Tetragonal PdRu5GeSi5 from first principles

This crystal was built from PdNi5GeSi5 (Pmm2; itself made from NiSi by substitution) by replacing Ni by Ru.

Method
We optimised the atoms and lattice with plane-wave PBEsol, keeping the symmetry.

Computing times, on virtual CPUs of a shared Intel Xeon (Granite Rapids) server
Method | k-points | One run
PBEsol | 10×11×2 | 1.7 min on 2 CPUs
One run is the wall time to compute the 12-atom cell from scratch, at fixed geometry with those k-points, plus any analysis of its bands, orbitals and charges, which differs between methods.

The density of states is a broadened average over interpolated bands, and can be 20% or more from the value at the Fermi level itself.

Structure
The crystal is tetragonal (P4mm). Its primitive cell in extended XYZ format, in Å:
12
Lattice="3.1323 0 0 0 3.1323 0 0 0 16.3481" pbc="T T T"
Si 0 0 0.807
Si 1.566 1.566 4.697
Si 0 0 6.238
Si 1.566 1.566 10.127
Si 0 0 11.59
Ru 0 0 3.787
Ru 1.566 1.566 1.762
Ru 0 0 9.145
Ru 0 0 14.563
Ru 1.566 1.566 12.571
Ge 1.566 1.566 15.599
Pd 1.566 1.566 7.202

Properties
Method | Formation energy (eV/atom) | Volume per atom (Å³) | Density of states within 0.4 eV of E_F (states/eV per atom)
PBEsol | −0.445 | 13.37 | 0.56

It has no band gap in PBEsol, and the states at the Fermi level are mainly Ru d. The machine-learned potential MACE-MPA-0 has no result, as it relaxes the crystal to another structure.